Computed properties of Li4CSe6O (P31m)

Li4CSe6O was built from Li4CS6O (P31m; itself made from Li2PS3 by substitution) by replacing S by Se.

VASP relaxed the cell in PBE, with PBE PAW potentials (Li_sv, C, O, Se), a 520 eV cutoff, Gaussian smearing of 0.1 eV.

Computing times, on virtual CPUs of a shared server
Method | k-points | One run
PBE (VASP) | 6×6×5 | 3.6 min on 1 CPU
One run is the wall time to compute the 12-atom cell from scratch, at fixed geometry with those k-points, plus any analysis of its bands, orbitals and charges, which differs between methods.

A machine-learned potential finds that this structure, once disturbed, distorts and gains at least 65 meV per atom. The formation energy's elemental references include diamond-cubic C.

Formation energy (eV/atom): PBE gives −0.387
Volume per atom (Å³): PBE gives 18.68

It has no band gap in PBE.

The machine-learned potential MACE-MPA-0 relaxes the crystal into a higher symmetry, or very nearly so.

The crystal is trigonal (P31m). Its primitive cell in extended XYZ format, in Å:
12
Lattice="5.9624 0 0 -2.9812 5.1636 0 0 0 7.2803" pbc="T T T"
Li 2.981 1.721 7.213
Li 0 3.442 7.213
Li 0 3.442 3.55
Li 2.981 1.721 3.55
C 0 0 1.741
O 0 0 5.215
Se -2.05 3.552 1.739
Se 4.101 0 1.739
Se 0.931 1.612 1.739
Se -1.013 1.755 5.373
Se 2.027 0 5.373
Se 1.968 3.408 5.373

Li has 6 Se at 2.68 to 2.74 Å.